Relaxed structures: HgTe

In HgTe, every Te atom was replaced by S or Se. Each began in the structure of HgTe, and the atoms and the lattice relaxed within its symmetry.

HgS (P3221), relaxed in PBE (VASP) (doubtful):
{"group": "P3_221", "cell": {"a": 4.461, "c": 9.765}, "sites": [["Hg", "3b", 0, 0.7663, "5/6"], ["S", "3a", 0, 0.45, "1/3"]]}
